Relaxed structures: SnSSe

In a sheet of SnSSe, every Sn atom was replaced by Ti or Hf. Each began in the structure of SnSSe, and the atoms and the in-plane lattice relaxed within its symmetry.

A sheet of SnSSe, relaxed in LDA (VASP):
3
Lattice="3.6976 0 0 -1.8488 3.2022 0 0 0 16.0738" pbc="T T F"
S 0 0 6.512
Sn 0 2.135 7.961
Se 1.849 1.067 9.563

A sheet of TiSSe, held on the lattice of SnSSe, relaxed in LDA (VASP):
3
Lattice="3.6979 0 0 -1.849 3.2025 0 0 0 16.0738" pbc="T T F"
S 0 0 6.738
Ti 0 2.135 7.902
Se 1.849 1.067 9.397
